Relaxed structures: NbNi2Al3

Films of NbNi2Al3 with (110) faces were cut to different thicknesses. Each has the bulk's composition, and bare surfaces. Indices refer to the conventional cell of the ordered crystal (P4/mmm). The in-plane lattice was held at the bulk's, and all atoms relaxed.

NbNi2Al3 (P4/mmm), relaxed in r2SCAN (VASP):
{"group": "P4/mmm", "cell": {"a": 2.87, "c": 9.694}, "sites": [["Al", "1d", 0.5, 0.5, 0.5], ["Al", "2h", 0.5, 0.5, 0.2079], ["Nb", "1a", 0, 0, 0], ["Ni", "2g", 0, 0, 0.3519]]}

NbNi2Al3 (P4/mmm), relaxed in PBEsol (VASP):
{"group": "P4/mmm", "cell": {"a": 2.859, "c": 9.714}, "sites": [["Al", "1d", 0.5, 0.5, 0.5], ["Al", "2h", 0.5, 0.5, 0.2066], ["Nb", "1a", 0, 0, 0], ["Ni", "2g", 0, 0, 0.3514]]}

NbNi2Al3 (P4/mmm), relaxed in WC (SIESTA):
{"group": "P4/mmm", "cell": {"a": 2.867, "c": 9.753}, "sites": [["Al", "1d", 0.5, 0.5, 0.5], ["Al", "2h", 0.5, 0.5, 0.2062], ["Nb", "1a", 0, 0, 0], ["Ni", "2g", 0, 0, 0.3513]]}

The (110) surface of NbNi2Al3 (P4/mmm), 4.0 Å film, relaxed in r2SCAN (VASP):
12
Lattice="9.694 0 0 0 4.0584 0 0 0 15.0156" pbc="T T F"
Al 4.847 0 6.39
Al 2.098 0 6.504
Al 7.596 0 6.504
Ni 3.484 2.029 6.542
Ni 6.21 2.029 6.542
Nb 0 2.029 6.616
Nb 0 0 8.399
Ni 3.484 0 8.473
Ni 6.21 0 8.473
Al 2.098 2.029 8.511
Al 7.596 2.029 8.511
Al 4.847 2.029 8.626

The (110) surface of NbNi2Al3 (P4/mmm), 4.0 Å film, relaxed in PBEsol (VASP):
12
Lattice="9.7141 0 0 0 4.0425 0 0 0 15.0156" pbc="T T F"
Al 4.857 0 6.381
Al 2.086 0 6.494
Al 7.628 0 6.494
Nb 0 2.021 6.624
Ni 3.487 2.021 6.554
Ni 6.227 2.021 6.554
Nb 0 0 8.391
Ni 3.487 0 8.462
Ni 6.227 0 8.462
Al 2.086 2.021 8.522
Al 7.628 2.021 8.522
Al 4.857 2.021 8.634

The (110) surface of NbNi2Al3 (P4/mmm), 4.0 Å film, relaxed in WC (SIESTA):
12
Lattice="9.7555 0 0 0 4.0538 0 0 0 15.0156" pbc="T T F"
Al 4.878 0 6.36
Al 2.09 0 6.472
Al 7.665 0 6.472
Nb 0 2.027 6.62
Ni 3.502 2.027 6.557
Ni 6.253 2.027 6.557
Nb 0 0 8.396
Ni 3.502 0 8.458
Ni 6.253 0 8.458
Al 2.09 2.027 8.544
Al 7.665 2.027 8.544
Al 4.878 2.027 8.656

The (110) surface of NbNi2Al3 (P4/mmm), 6.0 Å film, relaxed in r2SCAN (VASP):
18
Lattice="9.694 0 0 0 4.0584 0 0 0 17.0312" pbc="T T F"
Al 4.847 0 6.361
Al 2.045 0 6.469
Al 7.649 0 6.469
Nb 0 2.029 6.571
Ni 3.46 2.029 6.584
Ni 6.234 2.029 6.584
Nb 0 0 8.516
Ni 3.46 0 8.516
Ni 6.234 0 8.516
Al 2.015 2.029 8.516
Al 4.847 2.029 8.516
Al 7.679 2.029 8.516
Ni 3.46 2.029 10.447
Ni 6.234 2.029 10.447
Nb 0 2.029 10.46
Al 2.045 0 10.562
Al 7.649 0 10.562
Al 4.847 0 10.67

The (110) surface of NbNi2Al3 (P4/mmm), 6.0 Å film, relaxed in PBEsol (VASP):
18
Lattice="9.7141 0 0 0 4.0425 0 0 0 17.0312" pbc="T T F"
Al 4.857 0 6.36
Al 2.04 0 6.47
Al 7.674 0 6.47
Nb 0 2.021 6.6
Ni 3.461 2.021 6.59
Ni 6.253 2.021 6.59
Nb 0 0 8.516
Ni 3.466 0 8.516
Ni 6.248 0 8.516
Al 2.018 2.021 8.516
Al 4.857 2.021 8.516
Al 7.696 2.021 8.516
Nb 0 2.021 10.432
Ni 3.461 2.021 10.441
Ni 6.253 2.021 10.441
Al 2.04 0 10.561
Al 7.674 0 10.561
Al 4.857 0 10.671

The (110) surface of NbNi2Al3 (P4/mmm), 6.0 Å film, relaxed in WC (SIESTA):
18
Lattice="9.7555 0 0 0 4.0538 0 0 0 17.0312" pbc="T T F"
Al 2.04 0 6.45
Al 4.878 0 6.351
Al 7.716 0 6.45
Nb 0 2.027 6.591
Ni 3.475 2.027 6.582
Ni 6.281 2.027 6.582
Nb 0 0 8.516
Ni 3.475 0 8.516
Ni 6.28 0 8.516
Al 2.026 2.027 8.516
Al 4.878 2.027 8.516
Al 7.729 2.027 8.516
Nb 0 2.027 10.44
Ni 3.475 2.027 10.449
Ni 6.281 2.027 10.449
Al 2.04 0 10.581
Al 7.716 0 10.581
Al 4.878 0 10.68

The (110) surface of NbNi2Al3 (P4/mmm), 8.1 Å film, relaxed in r2SCAN (VASP):
24
Lattice="9.694 0 0 0 4.0584 0 0 0 19.0467" pbc="T T F"
Al 2.052 0 6.422
Al 4.847 0 6.409
Al 7.642 0 6.422
Nb 0 2.029 6.547
Ni 3.444 2.029 6.572
Ni 6.25 2.029 6.572
Nb 0 0 8.474
Ni 3.417 0 8.54
Ni 6.277 0 8.54
Al 2.011 2.029 8.491
Al 4.847 2.029 8.502
Al 7.683 2.029 8.491
Al 4.847 0 10.545
Ni 3.417 2.029 10.507
Ni 6.277 2.029 10.507
Al 2.011 0 10.556
Al 7.683 0 10.556
Nb 0 2.029 10.573
Nb 0 0 12.5
Ni 3.444 0 12.474
Ni 6.25 0 12.474
Al 2.052 2.029 12.625
Al 4.847 2.029 12.638
Al 7.642 2.029 12.625

The (110) surface of NbNi2Al3 (P4/mmm), 8.1 Å film, relaxed in PBEsol (VASP):
24
Lattice="9.7141 0 0 0 4.0425 0 0 0 19.0467" pbc="T T F"
Al 2.041 0 6.428
Al 4.857 0 6.406
Al 7.673 0 6.428
Nb 0 2.021 6.585
Ni 3.441 2.021 6.582
Ni 6.273 2.021 6.582
Nb 0 0 8.488
Ni 3.424 0 8.541
Ni 6.29 0 8.541
Al 2.01 2.021 8.5
Al 4.857 2.021 8.502
Al 7.704 2.021 8.5
Al 2.01 0 10.547
Al 4.857 0 10.545
Al 7.704 0 10.547
Ni 3.424 2.021 10.506
Ni 6.29 2.021 10.506
Nb 0 2.021 10.558
Nb 0 0 12.462
Ni 3.441 0 12.464
Ni 6.273 0 12.464
Al 2.041 2.021 12.619
Al 4.857 2.021 12.64
Al 7.673 2.021 12.619

The (110) surface of NbNi2Al3 (P4/mmm), 8.1 Å film, relaxed in WC (SIESTA):
24
Lattice="9.7555 0 0 0 4.0538 0 0 0 19.0467" pbc="T T F"
Al 2.044 0 6.407
Al 4.878 0 6.386
Al 7.712 0 6.407
Nb 0 2.027 6.579
Ni 3.458 2.027 6.582
Ni 6.298 2.027 6.582
Nb 0 0 8.489
Ni 3.437 0 8.533
Ni 6.319 0 8.533
Al 2.015 2.027 8.502
Al 4.878 2.027 8.507
Al 7.74 2.027 8.502
Al 2.015 0 10.545
Al 4.878 0 10.54
Al 7.74 0 10.545
Ni 3.437 2.027 10.513
Ni 6.319 2.027 10.513
Nb 0 2.027 10.558
Nb 0 0 12.468
Ni 3.458 0 12.464
Ni 6.298 0 12.464
Al 2.044 2.027 12.639
Al 7.712 2.027 12.639
Al 4.878 2.027 12.66
